Computed properties of Pb4Zn2S3Se3 (P3m1)

This crystal was built from Cd4Zn2S3Se3 (P3m1; itself made from CdSe by substitution) by replacing Cd by Pb.

The geometry is from PBEsol (our DFT code, 420 eV cutoff) under symmetry constraints. Single-point runs followed with the hybrid HSE06 (VASP). Values from the machine-learned potential MACE-MPA-0 follow a separate relaxation.

Computing times, on virtual CPUs of a shared AMD EPYC server
Method | k-points | One run
PBEsol (our DFT code) | 7×7×1 | 31 s on 1 CPU
r2SCAN (our DFT code) | 7×7×1 | 32 s on 1 CPU
MGGAC (VASP) | 7×7×1 | not given
CAM-B3LYP (VASP) | 4×4×1 | not given
HSE06 (VASP) | 4×4×1 | not given
MACE-MPA-0 | n/a | under 1 s on 1 CPU
One run is the wall time to compute the 12-atom cell from scratch, at fixed geometry with those k-points, plus any analysis of its bands, orbitals and charges, which differs between methods.

The cell's proportions changed by 28% as it relaxed. A machine-learned potential finds that this structure, once disturbed, distorts and gains at least 66 meV per atom. Spin-orbit coupling is left out of the properties listed below, though the crystal holds Pb. The formation energy's elemental references include the S8 molecule.

Trigonal, P3m1 (No. 156), with a = 4.000 Å, c = 25.434 Å
S 1b (1/3, 2/3, 0.6062), 1b (1/3, 2/3, 0.9740), 1a (0, 0, 0.7877)
Zn 1b (1/3, 2/3, 0.5110), 1a (0, 0, 0.9939)
Se 1b (1/3, 2/3, 0.2868), 1a (0, 0, 0.0952), 1a (0, 0, 0.4825)
Pb 1b (1/3, 2/3, 0.1577), 1a (0, 0, 0.3501), 1a (0, 0, 0.6623), 1b (1/3, 2/3, 0.8444)

Property | Method and value
Band gap (eV) | PBEsol gives 0.72, HSE06 gives 1.29
Formation energy (eV/atom) | PBEsol gives −0.416, MACE-MPA-0 gives −0.470
Volume per atom (Å³) | PBEsol gives 29.37, MACE-MPA-0 gives 31.49
Harmonic-mean electron mass (m_e) | PBEsol gives 0.664

In PBEsol the gap is indirect; the valence edge is mainly Se p and S p. CAM-B3LYP typically makes a semiconductor's gap 2.5 eV too wide. The hybrid CAM-B3LYP in the program VASP disagrees on the band gap, giving 3.52 eV.

At 0 K, PBEsol finds a vibration that is very soft or unstable.